Relaxed structures: Y2Si2O7

In Y2Si2O7, a fraction x of the Y atoms was replaced by La. Every composition used one cell of 11 atoms with 2 of these sites, and the atoms and the lattice relaxed.

Y2Si2O7 (C2/m), relaxed in r2SCAN (VASP):
{"group": "C2/m", "cell": {"a": 6.882, "b": 8.994, "c": 4.736, "beta": 101.8}, "sites": [["O", "2c", 0, 0, 0.5], ["O", "4i", 0.12, 0.5, 0.2856], ["O", "8j", 0.2355, 0.149, 0.2223], ["Si", "4i", 0.2179, 0, 0.4127], ["Y", "4g", 0, 0.3066, 0]]}

Y2Si2O7 (C2/m), relaxed in BEEF-vdW (VASP):
{"group": "C2/m", "cell": {"a": 6.936, "b": 9.08, "c": 4.783, "beta": 101.98}, "sites": [["O", "2c", 0, 0, 0.5], ["O", "4i", 0.1207, 0.5, 0.2866], ["O", "8j", 0.2345, 0.1487, 0.2217], ["Si", "4i", 0.217, 0, 0.4117], ["Y", "4g", 0, 0.3075, 0]]}

LaYSi2O7 (C2), relaxed in r2SCAN (VASP):
{"group": "C2", "cell": {"a": 7.096, "b": 9.163, "c": 4.734, "beta": 100.84}, "sites": [["La", "2a", 0, 0.2935, 0], ["O", "2b", 0, 0.0365, 0.5], ["O", "4c", 0.1308, 0.4973, 0.2833], ["O", "4c", 0.2122, 0.8507, 0.2368], ["O", "4c", 0.2457, 0.6411, 0.7758], ["Si", "4c", 0.2133, 0.0017, 0.419], ["Y", "2a", 0, 0.6885, 0]]}

LaYSi2O7 (C2), relaxed in BEEF-vdW (VASP):
{"group": "C2", "cell": {"a": 7.143, "b": 9.264, "c": 4.787, "beta": 101.11}, "sites": [["La", "2a", 0, 0.2958, 0], ["O", "2b", 0, 0.0363, 0.5], ["O", "4c", 0.131, 0.4973, 0.2858], ["O", "4c", 0.2106, 0.8509, 0.2361], ["O", "4c", 0.2477, 0.6404, 0.7782], ["Si", "4c", 0.2121, 0.0016, 0.4168], ["Y", "2a", 0, 0.6876, 0]]}

La2Si2O7 (C2/m), relaxed in BEEF-vdW (VASP):
{"group": "C2/m", "cell": {"a": 7.311, "b": 9.574, "c": 4.83, "beta": 101.05}, "sites": [["La", "4g", 0, 0.3042, 0], ["O", "2c", 0, 0, 0.5], ["O", "4i", 0.1351, 0.5, 0.2876], ["O", "8j", 0.2327, 0.1416, 0.2333], ["Si", "4i", 0.2108, 0, 0.4177]]}
